Tetragonal CaNi2Cu4 from first principles

The starting structure is a calculated one from the Alexandria database (agm005941874).

Method
r2SCAN: meta-GGA DFT (our DFT code), gave the structure
HSE06: hybrid DFT (our DFT code), at the r2SCAN geometry
PBEsol: plane-wave DFT (our DFT code), relaxed for itself
MACE-MPA-0: machine-learned potential, relaxed for itself

Computing times, on virtual CPUs of a shared AMD EPYC server
Method | k-points | One run
r2SCAN (our DFT code) | 9×9×9 | 46 s on 1 CPU
r2SCAN (VASP) | 9×9×9 | not given
PBEsol (our DFT code) | 9×9×9 | 32 s on 1 CPU
mBEEF (VASP) | 9×9×9 | not given
r2SCAN+rVV10 (our DFT code) | 9×9×9 | 35 s on 1 CPU
HSE06 (our DFT code) | 9×9×9 | 39 s on 12 CPUs
HISS (our DFT code) | 9×9×9 | 42 s on 12 CPUs
MACE-MPA-0 | n/a | under 1 s on 1 CPU
One run is the wall time to compute the 7-atom cell from scratch, at fixed geometry with those k-points, plus any analysis of its bands, orbitals and charges, which differs between methods.

The properties listed below are for a state with no moment on Ni. HSE06 tends to make a metal's bands too wide and its moments too large, so a GGA is often nearer to measurement. The density of states is a broadened average over interpolated bands, and can be 20% or more from the value at the Fermi level itself.

Structure
The crystal is tetragonal (I4/mmm). Its primitive cell in extended XYZ format, in Å:
7
Lattice="-3.1118 3.1118 2.3995 3.1118 -3.1118 2.3995 3.1118 3.1118 -2.3995" pbc="T T T"
Ca 0 0 0
Ni 0 3.112 1.2
Ni 3.112 0 1.2
Cu 1.895 1.895 0
Cu 1.217 1.217 2.4
Cu 1.217 -1.217 2.4
Cu -1.217 1.217 2.4

Properties
Formation energy (eV/atom): r2SCAN gives −0.022, PBEsol gives −0.042, MACE-MPA-0 gives −0.063
Volume per atom (Å³): r2SCAN gives 13.28, PBEsol gives 13.08, MACE-MPA-0 gives 13.93
Bulk modulus (GPa): PBEsol gives 130, MACE-MPA-0 gives 104
Density of states at E_F (states/eV per atom): r2SCAN gives 0.54, HSE06 gives 0.32, PBEsol gives 0.57
Shear modulus (GPa): PBEsol gives 52, MACE-MPA-0 gives 43
Debye temperature from elasticity (K): PBEsol gives 374, MACE-MPA-0 gives 344
Highest phonon at Γ (cm⁻¹): PBEsol gives 290, MACE-MPA-0 gives 243

It has no band gap in r2SCAN. It has none in HSE06 or HISS either.

Stability
At 0 K, PBEsol finds no imaginary vibration at the zone centre.